Relaxed structures: Hf3Zr3Al6C10

Hydrostatic pressure was applied to Hf3Zr3Al6C10. The atoms and the lattice relaxed at each pressure.

Hf3Zr3Al6C10 (P3m1), relaxed in PBE (GPAW):
{"group": "P3m1", "cell": {"a": 3.345, "c": 27.603}, "sites": [["Al", "1a", 0, 0, 0.6765], ["Al", "1a", 0, 0, 0.8237], ["Al", "1b", "1/3", "2/3", 0.2501], ["Al", "1b", "1/3", "2/3", 0.7491], ["Al", "1c", "2/3", "1/3", 0.1763], ["Al", "1c", "2/3", "1/3", 0.3236], ["C", "1a", 0, 0, 0.5492], ["C", "1a", 0, 0, 0.7503], ["C", "1a", 0, 0, 0.9502], ["C", "1b", "1/3", "2/3", 0.1508], ["C", "1b", "1/3", "2/3", 0.3488], ["C", "1b", "1/3", "2/3", 0.6518], ["C", "1b", "1/3", "2/3", 0.8499], ["C", "1c", "2/3", "1/3", 0.0485], ["C", "1c", "2/3", "1/3", 0.2499], ["C", "1c", "2/3", "1/3", 0.4511], ["Hf", "1b", "1/3", "2/3", 0.5001], ["Hf", "1b", "1/3", "2/3", 0.9997], ["Hf", "1c", "2/3", "1/3", 0.9055], ["Zr", "1a", 0, 0, 0.0944], ["Zr", "1a", 0, 0, 0.4056], ["Zr", "1c", "2/3", "1/3", 0.5947]]}

Hf3Zr3Al6C10 (P3m1), at 2.5 GPa, relaxed in PBE (GPAW):
{"group": "P3m1", "cell": {"a": 3.333, "c": 27.47}, "sites": [["Al", "1a", 0, 0, 0.6766], ["Al", "1a", 0, 0, 0.8236], ["Al", "1b", "1/3", "2/3", 0.2501], ["Al", "1b", "1/3", "2/3", 0.7491], ["Al", "1c", "2/3", "1/3", 0.1765], ["Al", "1c", "2/3", "1/3", 0.3235], ["C", "1a", 0, 0, 0.5493], ["C", "1a", 0, 0, 0.7503], ["C", "1a", 0, 0, 0.9502], ["C", "1b", "1/3", "2/3", 0.151], ["C", "1b", "1/3", "2/3", 0.3487], ["C", "1b", "1/3", "2/3", 0.6519], ["C", "1b", "1/3", "2/3", 0.8497], ["C", "1c", "2/3", "1/3", 0.0485], ["C", "1c", "2/3", "1/3", 0.2499], ["C", "1c", "2/3", "1/3", 0.4511], ["Hf", "1b", "1/3", "2/3", 0.5002], ["Hf", "1b", "1/3", "2/3", 0.9997], ["Hf", "1c", "2/3", "1/3", 0.9053], ["Zr", "1a", 0, 0, 0.0945], ["Zr", "1a", 0, 0, 0.4054], ["Zr", "1c", "2/3", "1/3", 0.5948]]}

Hf3Zr3Al6C10 (P3m1), at 5 GPa, relaxed in PBE (GPAW):
{"group": "P3m1", "cell": {"a": 3.321, "c": 27.345}, "sites": [["Al", "1a", 0, 0, 0.6767], ["Al", "1a", 0, 0, 0.8235], ["Al", "1b", "1/3", "2/3", 0.2502], ["Al", "1b", "1/3", "2/3", 0.7491], ["Al", "1c", "2/3", "1/3", 0.1766], ["Al", "1c", "2/3", "1/3", 0.3234], ["C", "1a", 0, 0, 0.5493], ["C", "1a", 0, 0, 0.7503], ["C", "1a", 0, 0, 0.9501], ["C", "1b", "1/3", "2/3", 0.1511], ["C", "1b", "1/3", "2/3", 0.3486], ["C", "1b", "1/3", "2/3", 0.652], ["C", "1b", "1/3", "2/3", 0.8496], ["C", "1c", "2/3", "1/3", 0.0486], ["C", "1c", "2/3", "1/3", 0.2499], ["C", "1c", "2/3", "1/3", 0.451], ["Hf", "1b", "1/3", "2/3", 0.5001], ["Hf", "1b", "1/3", "2/3", 0.9997], ["Hf", "1c", "2/3", "1/3", 0.9052], ["Zr", "1a", 0, 0, 0.0947], ["Zr", "1a", 0, 0, 0.4053], ["Zr", "1c", "2/3", "1/3", 0.595]]}

Hf3Zr3Al6C10 (P3m1), at 10 GPa, relaxed in PBE (GPAW):
{"group": "P3m1", "cell": {"a": 3.299, "c": 27.116}, "sites": [["Al", "1a", 0, 0, 0.6769], ["Al", "1a", 0, 0, 0.8234], ["Al", "1b", "1/3", "2/3", 0.2501], ["Al", "1b", "1/3", "2/3", 0.7492], ["Al", "1c", "2/3", "1/3", 0.1767], ["Al", "1c", "2/3", "1/3", 0.3232], ["C", "1a", 0, 0, 0.5494], ["C", "1a", 0, 0, 0.7503], ["C", "1a", 0, 0, 0.9501], ["C", "1b", "1/3", "2/3", 0.1513], ["C", "1b", "1/3", "2/3", 0.3484], ["C", "1b", "1/3", "2/3", 0.6522], ["C", "1b", "1/3", "2/3", 0.8494], ["C", "1c", "2/3", "1/3", 0.0487], ["C", "1c", "2/3", "1/3", 0.2499], ["C", "1c", "2/3", "1/3", 0.451], ["Hf", "1b", "1/3", "2/3", 0.5002], ["Hf", "1b", "1/3", "2/3", 0.9997], ["Hf", "1c", "2/3", "1/3", 0.9049], ["Zr", "1a", 0, 0, 0.0949], ["Zr", "1a", 0, 0, 0.405], ["Zr", "1c", "2/3", "1/3", 0.5952]]}
